Relaxed structures: DyPdBi

In DyPdBi, every Dy atom was replaced by Y, Ce, Nd or Yb. Each began in the structure of DyPdBi, and the atoms and the lattice relaxed within its symmetry.

DyPdBi (F-43m), spin-polarized, not the ground state, relaxed in PBE (VASP):
{"group": "F-43m", "cell": {"a": 6.775}, "sites": [["Bi", "4a", 0, 0, 0], ["Dy", "4b", 0, 0, 0.5], ["Pd", "4c", 0.25, 0.25, 0.25]]}

CePdBi (F-43m), spin-polarized, relaxed in PBE (VASP):
{"group": "F-43m", "cell": {"a": 6.868}, "sites": [["Bi", "4a", 0, 0, 0], ["Ce", "4b", 0, 0, 0.5], ["Pd", "4c", 0.25, 0.25, 0.25]]}

NdPdBi (F-43m), spin-polarized, not the ground state, relaxed in PBE (VASP):
{"group": "F-43m", "cell": {"a": 6.883}, "sites": [["Bi", "4a", 0, 0, 0], ["Nd", "4b", 0, 0, 0.5], ["Pd", "4c", 0.25, 0.25, 0.25]]}

YbPdBi (F-43m), relaxed in PBE (VASP):
{"group": "F-43m", "cell": {"a": 6.749}, "sites": [["Bi", "4a", 0, 0, 0], ["Pd", "4c", 0.25, 0.25, 0.25], ["Yb", "4b", 0, 0, 0.5]]}
